Relaxed structures: AuCuInGaTe4

In AuCuInGaTe4, a fraction x of the Te atoms was replaced by Se. Every composition used one cell of 8 atoms with 4 of these sites, and the atoms and the lattice relaxed.

AuCuInGaTe4 (I-4), relaxed in PBEsol (our DFT code):
{"group": "I-4", "cell": {"a": 6.196, "c": 12.297}, "sites": [["Au", "2a", 0, 0, 0], ["Cu", "2d", 0, 0.5, 0.75], ["Ga", "2b", 0, 0, 0.5], ["In", "2c", 0, 0.5, 0.25], ["Te", "8g", 0.2268, 0.2648, 0.6247]]}

AuCuInGaTe4 (I-4), relaxed in optPBE-vdW (VASP):
{"group": "I-4", "cell": {"a": 6.349, "c": 12.576}, "sites": [["Au", "2a", 0, 0, 0], ["Cu", "2d", 0, 0.5, 0.75], ["Ga", "2b", 0, 0, 0.5], ["In", "2c", 0, 0.5, 0.25], ["Te", "8g", 0.2271, 0.2624, 0.6246]]}

AuCuInGaTe4 (I-4), relaxed in PBE0 (our DFT code):
{"group": "I-4", "cell": {"a": 6.242, "c": 12.387}, "sites": [["Au", "2a", 0, 0, 0], ["Cu", "2d", 0, 0.5, 0.75], ["Ga", "2b", 0, 0, 0.5], ["In", "2c", 0, 0.5, 0.25], ["Te", "8g", 0.2284, 0.2572, 0.6242]]}

AuCuInGaTe4 (I-4), relaxed in optB88-vdW (CP2K):
{"group": "I-4", "cell": {"a": 6.355, "c": 12.598}, "sites": [["Au", "2a", 0, 0, 0], ["Cu", "2d", 0, 0.5, 0.75], ["Ga", "2b", 0, 0, 0.5], ["In", "2c", 0, 0.5, 0.25], ["Te", "8g", 0.2272, 0.2624, 0.6246]]}

AuCuInGaTe3Se (P1), relaxed in r2SCAN (our DFT code) (doubtful: this method may have relaxed the cell to another structure than the given one):
8
Lattice="-3.0831 3.0937 6.0314 3.1112 -3.0946 6.0457 3.0722 3.0838 -6.0316" pbc="T T T"
Te 1.499 4.461 -1.599
Te 1.683 1.556 1.504
In 0.036 3.255 3.033
Cu 2.912 -0.056 3.096
Se 1.59 -1.421 4.57
Ga 0.098 -0.046 5.921
Au -2.917 2.936 6.153
Te 1.331 1.657 7.529

AuCuInGaTe3Se (P1), relaxed in HSE06 (our DFT code) (doubtful: this method may have relaxed the cell to another structure than the given one):
8
Lattice="-3.0735 3.0638 6.0527 3.0981 -3.0971 6.0817 3.0775 3.101 -6.0694" pbc="T T T"
Te 1.53 4.479 -1.586
Te 1.687 1.54 1.5
In 0.052 3.2 3.048
Cu 2.938 -0.075 3.114
Se 1.557 -1.438 4.594
Ga 0.09 -0.06 5.98
Au -2.991 3.001 6.102
Te 1.382 1.605 7.562

AuCuInGaTe2Se2 (P1), relaxed in optPBE-vdW (VASP) (doubtful: this method may have relaxed the cell to another structure than the given one):
8
Lattice="-3.1444 3.0667 6.0502 3.0501 -3.1011 6.0203 3.1339 3.0907 -6.0677" pbc="T T T"
Se 1.498 4.533 -1.486
Au 5.9 0.102 0.144
Te 1.765 1.404 1.468
Cu 3.372 -0.036 2.993
In -0.104 2.956 2.984
Te 1.575 -1.353 4.414
Ga -0.091 0.086 5.959
Se 1.34 1.448 7.521

AuCuInGaTe2Se2 (P1), relaxed in r2SCAN (our DFT code) (doubtful: this method may have relaxed the cell to another structure than the given one):
8
Lattice="-3.0986 3.0181 5.9495 2.9992 -3.0574 5.9195 3.0845 3.0433 -5.9694" pbc="T T T"
Se 1.489 4.447 -1.478
Au 5.795 0.107 0.171
Te 1.742 1.399 1.437
Cu 3.296 -0.045 2.931
In -0.109 2.909 2.93
Te 1.549 -1.341 4.345
Ga -0.083 0.087 5.851
Se 1.31 1.414 7.396

AuCuInGaTe2Se2 (P1), relaxed in PBE0 (our DFT code) (doubtful: this method may have relaxed the cell to another structure than the given one):
8
Lattice="-3.0789 3.0245 5.9784 2.9871 -3.0309 5.9354 3.0793 3.0314 -5.9816" pbc="T T T"
Se 1.508 4.442 -1.465
Au 5.912 0.029 0.058
Te 1.693 1.453 1.47
Cu 3.246 -0.026 2.95
In -0.129 2.954 2.968
Te 1.505 -1.343 4.395
Ga -0.075 0.105 5.917
Se 1.324 1.456 7.414

AuCuInGaTe2Se2 (P1), relaxed in HSE06 (our DFT code) (doubtful: this method may have relaxed the cell to another structure than the given one):
8
Lattice="-3.0818 3.0265 5.9841 2.9896 -3.0335 5.9412 3.0811 3.0329 -5.9877" pbc="T T T"
Se 1.506 4.445 -1.466
Au 5.912 0.033 0.063
Te 1.694 1.451 1.471
Cu 3.25 -0.027 2.953
In -0.13 2.954 2.969
Te 1.509 -1.345 4.399
Ga -0.075 0.105 5.921
Se 1.325 1.457 7.419

AuCuInGaTe2Se2 (P1), relaxed in optB88-vdW (CP2K) (doubtful: this method may have relaxed the cell to another structure than the given one):
8
Lattice="-3.1242 3.0531 6.0579 3.0353 -3.0909 6.0322 3.1278 3.0946 -6.077" pbc="T T T"
Se 1.478 4.541 -1.493
Au 5.975 -0.002 0.086
Te 1.743 1.431 1.482
Cu 3.345 -0.026 3
In -0.114 2.99 3.002
Te 1.578 -1.355 4.457
Ga -0.099 0.097 5.972
Se 1.329 1.479 7.532

AuCuInGaTeSe3 (P1), relaxed in r2SCAN (our DFT code) (doubtful: this method may have relaxed the cell to another structure than the given one):
8
Lattice="-3.0689 2.9792 5.7611 3.0055 -3.0787 5.7791 3.0074 3.0173 -5.8111" pbc="T T T"
Se 1.485 4.377 -1.431
Au 5.583 0.177 0.146
Te 1.722 1.324 1.377
Cu 3.209 -0.133 2.914
In -0.041 2.906 2.861
Se 1.514 -1.334 4.219
Ga 0.012 -0.01 5.636
Se 1.33 1.335 7.203

AuCuInGaTeSe3 (P1), relaxed in HSE06 (our DFT code) (doubtful: this method may have relaxed the cell to another structure than the given one):
8
Lattice="-3.0827 2.9808 5.7958 2.9978 -3.0668 5.7961 3.0325 3.0166 -5.839" pbc="T T T"
Se 1.526 4.396 -1.437
Au 5.627 0.163 0.127
Te 1.705 1.359 1.381
Cu 3.206 -0.118 2.919
In -0.045 2.919 2.88
Se 1.48 -1.346 4.249
Ga 0 -0.008 5.669
Se 1.331 1.334 7.223

AuCuInGaSe4 (I-4), relaxed in optPBE-vdW (VASP):
{"group": "I-4", "cell": {"a": 5.964, "c": 11.642}, "sites": [["Au", "2a", 0, 0, 0], ["Cu", "2d", 0, 0.5, 0.75], ["Ga", "2b", 0, 0, 0.5], ["In", "2c", 0, 0.5, 0.25], ["Se", "8g", 0.2221, 0.2537, 0.6251]]}

AuCuInGaSe4 (I-4), relaxed in r2SCAN (our DFT code):
{"group": "I-4", "cell": {"a": 5.861, "c": 11.424}, "sites": [["Au", "2a", 0, 0, 0], ["Cu", "2d", 0, 0.5, 0.75], ["Ga", "2b", 0, 0, 0.5], ["In", "2c", 0, 0.5, 0.25], ["Se", "8g", 0.2215, 0.2523, 0.6252]]}

AuCuInGaSe4 (I-4), relaxed in PBE0 (our DFT code):
{"group": "I-4", "cell": {"a": 5.864, "c": 11.465}, "sites": [["Au", "2a", 0, 0, 0], ["Cu", "2d", 0, 0.5, 0.75], ["Ga", "2b", 0, 0, 0.5], ["In", "2c", 0, 0.5, 0.25], ["Se", "8g", 0.2242, 0.2479, 0.6247]]}

AuCuInGaSe4 (I-4), relaxed in HSE06 (our DFT code):
{"group": "I-4", "cell": {"a": 5.867, "c": 11.478}, "sites": [["Au", "2a", 0, 0, 0], ["Cu", "2d", 0, 0.5, 0.75], ["Ga", "2b", 0, 0, 0.5], ["In", "2c", 0, 0.5, 0.25], ["Se", "8g", 0.2243, 0.2483, 0.6247]]}

AuCuInGaSe4 (I-4), relaxed in optB88-vdW (CP2K):
{"group": "I-4", "cell": {"a": 5.948, "c": 11.646}, "sites": [["Au", "2a", 0, 0, 0], ["Cu", "2d", 0, 0.5, 0.75], ["Ga", "2b", 0, 0, 0.5], ["In", "2c", 0, 0.5, 0.25], ["Se", "8g", 0.2226, 0.2552, 0.625]]}
